Relaxed structures: BN

Shear strain was applied to BN between [110] and [001]. The strain is the decrease of the right angle between them, in hundredths of a radian. Only the atoms relaxed in the strained cells.

BN (F-43m), +0.75% shear strain between [110] and [001], relaxed in HSE06 (our DFT code):
{"group": "Cm", "cell": {"a": 4.389, "b": 2.543, "c": 2.543, "beta": 124.98}, "sites": [["B", "2a", 0, 0, 0.9999], ["N", "2a", 0.25, 0.5, 0.2501]]}

BN (F-43m), +0.75% shear strain between [110] and [001], relaxed in LAK (VASP):
{"group": "Cm", "cell": {"a": 4.425, "b": 2.564, "c": 2.564, "beta": 124.98}, "sites": [["B", "2a", 0, 0, 0], ["N", "2a", 0.25, 0.5, 0.25]]}

BN (F-43m), +1.5% shear strain between [110] and [001], relaxed in HSE06 (our DFT code):
{"group": "Cm", "cell": {"a": 4.373, "b": 2.543, "c": 2.543, "beta": 124.69}, "sites": [["B", "2a", 0, 0, 0.9998], ["N", "2a", 0.25, 0.5, 0.2502]]}

BN (F-43m), +1.5% shear strain between [110] and [001], relaxed in LAK (VASP):
{"group": "Cm", "cell": {"a": 4.41, "b": 2.564, "c": 2.564, "beta": 124.69}, "sites": [["B", "2a", 0, 0, 0], ["N", "2a", 0.25, 0.5, 0.25]]}

BN (F-43m), +2.25% shear strain between [110] and [001], relaxed in HSE06 (our DFT code):
{"group": "Cm", "cell": {"a": 4.358, "b": 2.543, "c": 2.543, "beta": 124.4}, "sites": [["B", "2a", 0.0001, 0, 0.9997], ["N", "2a", 0.2499, 0.5, 0.2503]]}

BN (F-43m), +2.25% shear strain between [110] and [001], relaxed in AM05 (Quantum ESPRESSO):
{"group": "Cm", "cell": {"a": 4.366, "b": 2.548, "c": 2.548, "beta": 124.4}, "sites": [["B", "2a", 0.0001, 0, 0.9996], ["N", "2a", 0.2499, 0.5, 0.2504]]}

BN (F-43m), +2.25% shear strain between [110] and [001], relaxed in LAK (VASP):
{"group": "Cm", "cell": {"a": 4.394, "b": 2.564, "c": 2.564, "beta": 124.4}, "sites": [["B", "2a", 0.0001, 0, 0], ["N", "2a", 0.2499, 0.5, 0.25]]}
